Relaxed structures: HfCo

The outermost plane of Hf on both faces of a (110) film of HfCo was replaced by Ti, Fe or Ga. The film has 8 atoms in its cell. They relaxed, at the in-plane lattice that an earlier step gave it.

A (110) film of HfCo, about 9 Å thick, with Fe for the outermost Hf, spin-polarized, relaxed in PBEsol (GPAW) (doubtful):
8
Lattice="3.1118 0 0 0 4.4008 0 0 0 19.6126" pbc="T T F"
Co 1.556 0 6.745
Fe 0 2.2 6.781
Co 1.556 2.2 8.65
Hf 0 0 8.675
Hf 0 2.2 10.937
Co 1.556 0 10.963
Fe 0 0 12.831
Co 1.556 2.2 12.867

A (110) film of HfCo, about 9 Å thick, with Ga for the outermost Hf, spin-polarized, relaxed in PBEsol (GPAW) (doubtful):
8
Lattice="3.1118 0 0 0 4.4008 0 0 0 19.6126" pbc="T T F"
Co 1.556 0 6.713
Ga 0 2.2 6.712
Hf 0 0 8.659
Co 1.556 2.2 8.793
Co 1.556 0 10.819
Hf 0 2.2 10.953
Ga 0 0 12.901
Co 1.556 2.2 12.9
